Relaxed structures: LiAg3

Films of LiAg3 were cut with (0001), (10-10) or (10-11) faces. Each has the bulk's composition, and bare surfaces. Indices refer to the conventional cell of the ordered crystal (P63/mmc). On the hexagonal axes of the simpler crystal in which Li and Ag aren't told apart, (0001) is of the type {0001}, (10-10) is of the type {10-10} and (10-11) is of the type {10-12}. The in-plane lattice was held at the bulk's, and all atoms relaxed.

The (0001) surface of LiAg3 (P63/mmc), 11.7 Å film, relaxed in PBEsol:
20
Lattice="5.6335 0 0 -2.8167 4.8787 0 0 0 22.3353" pbc="T T F"
Li 2.817 1.626 6.41
Ag 0 1.642 6.571
Ag -1.394 4.058 6.571
Ag 1.394 4.058 6.571
Ag 1.428 0.824 8.868
Ag 4.205 0.824 8.868
Ag 2.817 3.23 8.868
Li 0 3.252 8.855
Ag 0 1.638 11.168
Li 2.817 1.626 11.168
Ag -1.398 4.059 11.168
Ag 1.398 4.059 11.168
Ag 1.428 0.824 13.467
Ag 4.205 0.824 13.467
Ag 2.817 3.23 13.467
Li 0 3.252 13.48
Ag 0 1.642 15.764
Ag -1.394 4.058 15.764
Ag 1.394 4.058 15.764
Li 2.817 1.626 15.926

The (10-10) surface of LiAg3 (P63/mmc), 9.8 Å film, relaxed in PBEsol:
16
Lattice="5.6335 0 0 0 4.6674 0 0 0 21.1201" pbc="T T F"
Ag 1.388 1.167 6.582
Ag 4.246 1.167 6.582
Ag 0 3.501 7.297
Li 2.817 3.501 7.262
Li 0 1.167 8.899
Ag 2.817 1.167 8.935
Ag 1.388 3.501 9.761
Ag 4.246 3.501 9.761
Ag 1.388 1.167 11.359
Ag 4.246 1.167 11.359
Li 0 3.501 12.221
Ag 2.817 3.501 12.185
Ag 0 1.167 13.823
Li 2.817 1.167 13.858
Ag 1.388 3.501 14.538
Ag 4.246 3.501 14.538

The (10-11) surface of LiAg3 (P63/mmc), 10.1 Å film, relaxed in PBEsol:
24
Lattice="7.3157 -0.0001 0 -2.1689 5.1992 0 0 0 22.5559" pbc="T T F"
Li 0.675 3.334 6.532
Ag 1.728 0.721 6.788
Ag 6.475 1.187 7.631
Ag 5.399 3.766 7.631
Ag 4.005 0.147 8.183
Ag 2.922 2.742 8.183
Li 1.371 0.572 9.327
Ag 0.326 3.188 9.255
Li 5.081 2.12 9.877
Ag 3.985 4.715 9.913
Ag 2.496 2.559 11.008
Ag 1.406 5.173 11.008
Ag -0.046 1.498 11.548
Ag -1.137 4.112 11.548
Ag 4.69 1.957 12.643
Li 3.595 4.552 12.679
Li 2.158 0.9 13.229
Ag 1.034 3.483 13.3
Ag -0.476 1.325 14.373
Ag -1.562 3.929 14.373
Ag 4.369 0.285 14.925
Ag 3.276 2.905 14.925
Ag 1.801 0.751 15.768
Li 0.684 3.337 16.024
